Relaxed structures: Ti2NbWCo8

Biaxial strain was applied to Ti2NbWCo8 in the (010) plane. Positive strain is tensile. Indices refer to the conventional cell of the ordered crystal (Pmm2). On the tetragonal axes of the simpler crystal in which Ti and Nb aren't told apart, (010) is of the type {100}. The atoms and the rest of the lattice relaxed, so that the only stress is the imposed one.

Ti2NbWCo8 (Pmm2), -1% biaxial strain in the (010) plane, spin-polarized, relaxed in PBEsol (VASP):
{"group": "Pmm2", "cell": {"a": 4.596, "b": 4.676, "c": 6.505}, "sites": [["Co", "2e", 0.2475, 0, 0.6268], ["Co", "2f", 0.2473, 0.5, 0.123], ["Co", "2g", 0, 0.2504, 0.3757], ["Co", "2h", 0.5, 0.2508, 0.8746], ["Nb", "1d", 0.5, 0.5, 0.5003], ["Ti", "1a", 0, 0, 0.9976], ["Ti", "1c", 0.5, 0, 0.2466], ["W", "1b", 0, 0.5, 0.7552]]}

Ti2NbWCo8 (Pmm2), +1% biaxial strain in the (010) plane, spin-polarized, relaxed in PBEsol (VASP):
{"group": "Pmm2", "cell": {"a": 4.609, "b": 4.689, "c": 6.637}, "sites": [["Co", "2e", 0.2508, 0, 0.624], ["Co", "2f", 0.2512, 0.5, 0.1256], ["Co", "2g", 0, 0.2471, 0.3727], ["Co", "2h", 0.5, 0.2472, 0.877], ["Nb", "1d", 0.5, 0.5, 0.4973], ["Ti", "1a", 0, 0, 0.0019], ["Ti", "1b", 0, 0.5, 0.7559], ["W", "1c", 0.5, 0, 0.2464]]}

Ti2NbWCo8 (Pmm2), +2% biaxial strain in the (010) plane, spin-polarized, relaxed in PBEsol (VASP):
{"group": "Pmm2", "cell": {"a": 4.576, "b": 4.735, "c": 6.702}, "sites": [["Co", "2e", 0.2507, 0, 0.624], ["Co", "2f", 0.2513, 0.5, 0.1255], ["Co", "2g", 0, 0.2468, 0.3722], ["Co", "2h", 0.5, 0.2473, 0.8769], ["Nb", "1d", 0.5, 0.5, 0.4954], ["Ti", "1a", 0, 0, 0.0019], ["Ti", "1b", 0, 0.5, 0.7577], ["W", "1c", 0.5, 0, 0.2479]]}

Ti2NbWCo8 (Pmm2), +2% biaxial strain in the (010) plane, other dimensions held, spin-polarized, relaxed in PBEsol (VASP):
{"group": "Pmm2", "cell": {"a": 4.642, "b": 4.735, "c": 6.702}, "sites": [["Co", "2e", 0.2511, 0, 0.6237], ["Co", "2f", 0.2516, 0.5, 0.1258], ["Co", "2g", 0, 0.2469, 0.3724], ["Co", "2h", 0.5, 0.2472, 0.877], ["Nb", "1d", 0.5, 0.5, 0.4952], ["Ti", "1a", 0, 0, 0.0033], ["Ti", "1b", 0, 0.5, 0.7561], ["W", "1c", 0.5, 0, 0.2476]]}
